Monoclinic Ca6SSe5 from first principles

This crystal was modelled from Mg6SSe5 (C2/m) by replacing Mg by Ca.

How was it computed?
Our DFT code relaxed the cell in r2SCAN, with our DFT code's soft PAW datasets, plane waves to 500 eV, Gaussian smearing of 0.02 eV. That geometry also served for G0W0@HSE06 (VASP). A copy was also relaxed with PBEsol (our DFT code).

Computing times, on virtual CPUs of a shared AMD EPYC server
Method | k-points | One run
r2SCAN (our DFT code) | 5×5×4 | 1.7 min on 1 CPU
PBEsol (our DFT code) | 5×5×4 | 70 s on 1 CPU
r2SCAN+D4 (our DFT code) | 5×5×4 | 81 s on 1 CPU
HLE17 (VASP) | 5×5×4 | not given
DD-RSH-CAM (VASP) | 3×3×2 | not given
HSE06 (our DFT code) | 3×3×2 | 39 s on 2 CPUs
G0W0@HSE06 (VASP) | 2×2×2 | not given
evGW@r2SCAN (VASP) | 2×2×2 | not given
One run is the wall time to compute the 12-atom cell from scratch, at fixed geometry with those k-points, plus any analysis of its bands, orbitals and charges, which differs between methods. One run of DD-RSH-CAM (VASP) leaves out the run for its permittivity.

The G0W0@HSE06 gap is rough, as its basis and k-mesh aren't fully converged. The formation energy's elemental references include the S8 molecule.

What does the calculation predict?
Property | Method and value
Band gap (eV) | r2SCAN gives 2.54, G0W0@HSE06 gives 4.00, PBEsol gives 1.90
Formation energy (eV/atom) | r2SCAN gives −2.346, PBEsol gives −2.075
Volume per atom (Å³) | r2SCAN gives 25.62, PBEsol gives 24.77
Mean static permittivity | r2SCAN gives 11.1, PBEsol gives 12.0
Bulk modulus (GPa) | PBEsol gives 53
Harmonic-mean hole mass (m_e) | r2SCAN gives 0.45, PBEsol gives 0.39

In r2SCAN the gap is indirect; the valence edge is mainly Se p; the conduction edge is mainly Ca d. evGW@r2SCAN tends to overestimate gaps. The self-consistent evGW@r2SCAN in the program VASP gives a band gap of 4.38 eV.

What is known of its stability?
At 0 K, r2SCAN finds no imaginary vibration at the zone centre.

Where are the atoms?
data_Ca6SSe5
_symmetry_space_group_name_H-M 'C2/m'
_symmetry_Int_Tables_number 12
_cell_length_a 7.222
_cell_length_b 12.507
_cell_length_c 7.22
_cell_angle_alpha 90
_cell_angle_beta 109.48
_cell_angle_gamma 90
loop_
_atom_site_label
_atom_site_fract_x
_atom_site_fract_y
_atom_site_fract_z
Ca1 0.7449 0 0.2533
Ca2 0.254 0.1636 0.2529
S1 0 0.5 0.5
Se1 0 0 0
Se2 0 0.3325 0
Se3 0 0.1667 0.5